Relaxed structures: Fe2Co5

Films of Fe2Co5 with (100) faces were cut to different thicknesses. Each has the bulk's composition, and bare surfaces. Indices refer to the conventional cell of the ordered crystal (C2/m). On the cubic axes of the simpler crystal in which Fe and Co aren't told apart, (100) is of the type {221}. The in-plane lattice was held at the bulk's, and all atoms relaxed.

The (100) surface of Fe2Co5 (C2/m), 4.1 Å film, spin-polarized, relaxed in PBEsol (Quantum ESPRESSO):
7
Lattice="2.4694 0 0 0 7.4575 0 0 0 16.4851" pbc="T T F"
Fe 1.235 0.864 6.647
Co 0 2.932 7.154
Co 1.235 4.969 7.674
Co 0 7.041 8.243
Co 1.235 1.656 8.811
Co 0 3.693 9.331
Fe 1.235 5.761 9.839

The (100) surface of Fe2Co5 (C2/m), 8.1 Å film, spin-polarized, relaxed in PBEsol (Quantum ESPRESSO):
14
Lattice="2.4694 0 0 0 7.4575 0 0 0 20.5355" pbc="T T F"
Fe 1.235 0.884 6.611
Co 0 2.956 7.14
Co 1.235 4.983 7.709
Co 0 7.022 8.196
Co 1.235 1.684 8.801
Co 0 3.685 9.385
Fe 1.235 5.767 9.986
Fe 0 0.442 10.55
Co 1.235 2.524 11.15
Co 0 4.525 11.735
Co 1.235 6.644 12.339
Co 0 1.226 12.826
Co 1.235 3.253 13.395
Fe 0 5.325 13.925

The (100) surface of Fe2Co5 (C2/m), 12.2 Å film, spin-polarized, relaxed in PBEsol (Quantum ESPRESSO):
21
Lattice="2.4694 0 0 0 7.4575 0 0 0 24.5858" pbc="T T F"
Fe 1.235 0.878 6.609
Co 0 2.952 7.134
Co 1.235 4.977 7.702
Co 0 7.017 8.196
Co 1.235 1.683 8.795
Co 0 3.683 9.388
Fe 1.235 5.756 9.976
Fe 0 0.438 10.54
Co 1.235 2.52 11.142
Co 0 4.532 11.739
Co 1.235 6.625 12.293
Co 0 1.261 12.846
Co 1.235 3.273 13.444
Fe 0 5.355 14.046
Fe 1.235 0.037 14.61
Co 0 2.11 15.198
Co 1.235 4.11 15.791
Co 0 6.233 16.39
Co 1.235 0.816 16.884
Co 0 2.841 17.451
Fe 1.235 4.915 17.977
